Crystal record: NbMo2Pt2Al6 (Cm)

The starting structure is that of Mo3Al8 (C2/m), with 1/3 of the Mo replaced by Nb and 1/4 of the Al replaced by Pt in one ordered arrangement.

Method
r2SCAN: meta-GGA DFT (our DFT code), gave the structure
HSE06: hybrid DFT (our DFT code), relaxed for itself
PBEsol: plane-wave DFT (our DFT code), relaxed for itself

Computing times, on virtual CPUs of a shared AMD EPYC server
Method | k-points | One run
r2SCAN (our DFT code) | 9×9×3 | 2.3 min on 1 CPU
r2SCAN (GPAW) | 9×9×3 | not given
PBEsol (our DFT code) | 9×9×3 | 87 s on 1 CPU
TASK (VASP) | 9×9×3 | not given
r2SCAN+SOC (our DFT code) | 9×9×3 | 2.5 min on 2 CPUs
HSE06 (our DFT code) | 9×9×3 | 1.9 min on 6 CPUs
One run is the wall time to compute the 11-atom cell from scratch, at fixed geometry with those k-points, plus any analysis of its bands, orbitals and charges, which differs between methods.

A machine-learned potential finds that this structure, once disturbed, distorts and gains at least 26 meV per atom. HSE06 tends to make a metal's bands too wide and its moments too large, so a GGA is often nearer to measurement. The density of states is a broadened average over interpolated bands, and can be 20% or more from the value at the Fermi level itself. A review of the runs doubts the density of states, formation energy and volume per atom from HSE06 (our DFT code), as this method may have relaxed the cell to another structure than the given one.

Structure
The crystal is monoclinic (Cm). Its primitive cell in POSCAR format:
NbMo2Pt2Al6
1.0
4.6231 -1.884 -0.2185
4.6231 1.884 -0.2185
-2.3818 0 9.8192
Al Nb Mo Pt
6 1 2 2
Direct
0.7543 0.7543 0.0958
0.2835 0.2835 0.9018
0.5467 0.5467 0.81
0.184 0.184 0.2736
0.6346 0.6346 0.4514
0.3371 0.3371 0.5564
0.0184 0.0184 0.9913
0.9103 0.9103 0.3837
0.0627 0.0627 0.626
0.4694 0.4694 0.1867
0.7991 0.7991 0.7232

Stability
At 0 K, the machine-learned potential PET-OMat-S finds it unstable, with imaginary vibration in a supercell of 44 atoms (down to 27i cm⁻¹).

Properties
Property | Method and value
Formation energy (eV/atom) | r2SCAN gives −0.381, HSE06 gives −0.445, PBEsol gives −0.348
Volume per atom (Å³) | r2SCAN gives 15.37, HSE06 gives 15.33, PBEsol gives 15.22
Density of states within 0.4 eV of E_F (states/eV per atom) | r2SCAN gives 0.61, HSE06 gives 0.37, PBEsol gives 0.66

It has no band gap in r2SCAN. It has none in HSE06 either.